Relaxed structures: WMoGe2Si2

Films of WMoGe2Si2 with (100) faces were cut to different thicknesses. Each has the bulk's composition, and bare surfaces. Indices refer to the conventional cell of the ordered crystal (Cmmm). The in-plane lattice was held at the bulk's, and all atoms relaxed.

The (100) surface of WMoGe2Si2 (Cmmm), 4.7 Å film, relaxed in PBE:
12
Lattice="4.6384 0 0 0 8.0771 0 0 0 15.3253" pbc="T T F"
Ge 0 1.501 6.071
Ge 0 6.576 6.071
Mo 2.319 0 6.475
Si 2.319 2.768 6.639
Si 2.319 5.309 6.639
W 0 4.039 7.031
W 0 0 8.294
Si 2.319 1.27 8.686
Si 2.319 6.807 8.686
Mo 2.319 4.039 8.85
Ge 0 2.538 9.254
Ge 0 5.539 9.254

The (100) surface of WMoGe2Si2 (Cmmm), 7.0 Å film, relaxed in PBE:
18
Lattice="4.6384 0 0 0 8.0771 0 0 0 17.6505" pbc="T T F"
Ge 0 1.312 6.314
Ge 0 6.765 6.314
Si 2.319 2.772 6.553
Si 2.319 5.305 6.553
Mo 2.319 0 6.691
W 0 4.039 6.658
W 0 0 8.825
Si 2.319 1.304 8.825
Ge 0 2.659 8.825
Mo 2.319 4.039 8.825
Ge 0 5.418 8.825
Si 2.319 6.773 8.825
Mo 2.319 0 10.96
W 0 4.039 10.993
Si 2.319 2.772 11.098
Si 2.319 5.305 11.098
Ge 0 1.312 11.336
Ge 0 6.765 11.336

The (100) surface of WMoGe2Si2 (Cmmm), 9.3 Å film, relaxed in PBE:
24
Lattice="4.6384 0 0 0 8.0771 0 0 0 19.9758" pbc="T T F"
Ge 0 1.319 6.299
Ge 0 6.758 6.299
Mo 2.319 0 6.645
Si 2.319 2.795 6.573
W 0 4.039 6.638
Si 2.319 5.282 6.573
W 0 0 8.797
Si 2.319 1.314 8.801
Ge 0 2.68 8.805
Ge 0 5.397 8.805
Si 2.319 6.763 8.801
Mo 2.319 4.039 8.917
Mo 2.319 0 11.059
Ge 0 1.359 11.17
Si 2.319 2.724 11.175
W 0 4.039 11.179
Si 2.319 5.353 11.175
Ge 0 6.718 11.17
W 0 0 13.338
Mo 2.319 4.039 13.331
Si 2.319 1.244 13.403
Si 2.319 6.833 13.403
Ge 0 2.72 13.677
Ge 0 5.357 13.677
